Relaxed structures: HfTiPd4Al2

In HfTiPd4Al2, every Pd atom was replaced by Cu, Zn or Ag. Each began in the structure of HfTiPd4Al2, and the atoms and the lattice relaxed within its symmetry.

HfTiPd4Al2 (P-6m2), relaxed in BEEF-vdW (VASP):
{"group": "P-6m2", "cell": {"a": 4.289, "c": 8.45}, "sites": [["Al", "2h", "1/3", "2/3", 0.2666], ["Hf", "1e", "2/3", "1/3", 0], ["Pd", "2g", 0, 0, 0.1662], ["Pd", "2i", "2/3", "1/3", 0.3387], ["Ti", "1b", 0, 0, 0.5]]}

HfTiPd4Al2 (P-6m2), relaxed in r2SCAN+SOC (our DFT code):
{"group": "P-6m2", "cell": {"a": 4.236, "c": 8.389}, "sites": [["Al", "2h", "1/3", "2/3", 0.2639], ["Hf", "1e", "2/3", "1/3", 0], ["Pd", "2g", 0, 0, 0.1668], ["Pd", "2i", "2/3", "1/3", 0.3393], ["Ti", "1b", 0, 0, 0.5]]}

HfTiCu4Al2 (P-6m2), relaxed in PBEsol (our DFT code):
{"group": "P-6m2", "cell": {"a": 4.13, "c": 7.709}, "sites": [["Al", "2h", "1/3", "2/3", 0.2682], ["Cu", "2g", 0, 0, 0.1657], ["Cu", "2i", "2/3", "1/3", 0.3433], ["Hf", "1e", "2/3", "1/3", 0], ["Ti", "1b", 0, 0, 0.5]]}

HfTiCu4Al2 (P-6m2), relaxed in BEEF-vdW (VASP):
{"group": "P-6m2", "cell": {"a": 4.191, "c": 7.845}, "sites": [["Al", "2h", "1/3", "2/3", 0.2684], ["Cu", "2g", 0, 0, 0.1649], ["Cu", "2i", "2/3", "1/3", 0.3435], ["Hf", "1e", "2/3", "1/3", 0], ["Ti", "1b", 0, 0, 0.5]]}

HfTiCu4Al2 (P-6m2), relaxed in r2SCAN+SOC (our DFT code):
{"group": "P-6m2", "cell": {"a": 4.142, "c": 7.753}, "sites": [["Al", "2h", "1/3", "2/3", 0.2687], ["Cu", "2g", 0, 0, 0.166], ["Cu", "2i", "2/3", "1/3", 0.3431], ["Hf", "1e", "2/3", "1/3", 0], ["Ti", "1b", 0, 0, 0.5]]}

HfTiZn4Al2 (P-6m2), relaxed in PBEsol (our DFT code):
{"group": "P-6m2", "cell": {"a": 4.198, "c": 8.274}, "sites": [["Al", "2h", "1/3", "2/3", 0.2529], ["Hf", "1e", "2/3", "1/3", 0], ["Ti", "1b", 0, 0, 0.5], ["Zn", "2g", 0, 0, 0.1661], ["Zn", "2i", "2/3", "1/3", 0.3485]]}

HfTiZn4Al2 (P-6m2), relaxed in BEEF-vdW (VASP):
{"group": "P-6m2", "cell": {"a": 4.262, "c": 8.455}, "sites": [["Al", "2h", "1/3", "2/3", 0.2508], ["Hf", "1e", "2/3", "1/3", 0], ["Ti", "1b", 0, 0, 0.5], ["Zn", "2g", 0, 0, 0.1653], ["Zn", "2i", "2/3", "1/3", 0.3483]]}

HfTiZn4Al2 (P-6m2), relaxed in r2SCAN+SOC (our DFT code):
{"group": "P-6m2", "cell": {"a": 4.195, "c": 8.405}, "sites": [["Al", "2h", "1/3", "2/3", 0.2517], ["Hf", "1e", "2/3", "1/3", 0], ["Ti", "1b", 0, 0, 0.5], ["Zn", "2g", 0, 0, 0.1696], ["Zn", "2i", "2/3", "1/3", 0.3483]]}

HfTiAg4Al2 (P-6m2), relaxed in PBEsol (our DFT code):
{"group": "P-6m2", "cell": {"a": 4.39, "c": 8.333}, "sites": [["Ag", "2g", 0, 0, 0.1647], ["Ag", "2i", "2/3", "1/3", 0.3399], ["Al", "2h", "1/3", "2/3", 0.2739], ["Hf", "1e", "2/3", "1/3", 0], ["Ti", "1b", 0, 0, 0.5]]}

HfTiAg4Al2 (P-6m2), relaxed in BEEF-vdW (VASP):
{"group": "P-6m2", "cell": {"a": 4.47, "c": 8.505}, "sites": [["Ag", "2g", 0, 0, 0.1637], ["Ag", "2i", "2/3", "1/3", 0.3401], ["Al", "2h", "1/3", "2/3", 0.2776], ["Hf", "1e", "2/3", "1/3", 0], ["Ti", "1b", 0, 0, 0.5]]}

HfTiAg4Al2 (P-6m2), relaxed in r2SCAN+SOC (our DFT code):
{"group": "P-6m2", "cell": {"a": 4.415, "c": 8.39}, "sites": [["Ag", "2g", 0, 0, 0.1643], ["Ag", "2i", "2/3", "1/3", 0.3396], ["Al", "2h", "1/3", "2/3", 0.2784], ["Hf", "1e", "2/3", "1/3", 0], ["Ti", "1b", 0, 0, 0.5]]}

HfTiAg4Al2 (P-6m2), held on the lattice of HfTiPd4Al2, relaxed in r2SCAN (our DFT code):
{"group": "P-6m2", "cell": {"a": 4.237, "c": 8.391}, "sites": [["Ag", "2g", 0, 0, 0.1635], ["Ag", "2i", "2/3", "1/3", 0.3426], ["Al", "2h", "1/3", "2/3", 0.2688], ["Hf", "1e", "2/3", "1/3", 0], ["Ti", "1b", 0, 0, 0.5]]}

HfTiAg4Al2 (P-6m2), held on the lattice of HfTiPd4Al2, relaxed in PBEsol (our DFT code):
{"group": "P-6m2", "cell": {"a": 4.224, "c": 8.31}, "sites": [["Ag", "2g", 0, 0, 0.164], ["Ag", "2i", "2/3", "1/3", 0.3421], ["Al", "2h", "1/3", "2/3", 0.2692], ["Hf", "1e", "2/3", "1/3", 0], ["Ti", "1b", 0, 0, 0.5]]}

HfTiAg4Al2 (P-6m2), held on the lattice of HfTiPd4Al2, relaxed in BEEF-vdW (VASP):
{"group": "P-6m2", "cell": {"a": 4.288, "c": 8.45}, "sites": [["Ag", "2g", 0, 0, 0.1633], ["Ag", "2i", "2/3", "1/3", 0.3424], ["Al", "2h", "1/3", "2/3", 0.2695], ["Hf", "1e", "2/3", "1/3", 0], ["Ti", "1b", 0, 0, 0.5]]}

HfTiAg4Al2 (P-6m2), held on the lattice of HfTiPd4Al2, relaxed in r2SCAN+SOC (our DFT code):
{"group": "P-6m2", "cell": {"a": 4.236, "c": 8.389}, "sites": [["Ag", "2g", 0, 0, 0.1635], ["Ag", "2i", "2/3", "1/3", 0.3425], ["Al", "2h", "1/3", "2/3", 0.2689], ["Hf", "1e", "2/3", "1/3", 0], ["Ti", "1b", 0, 0, 0.5]]}
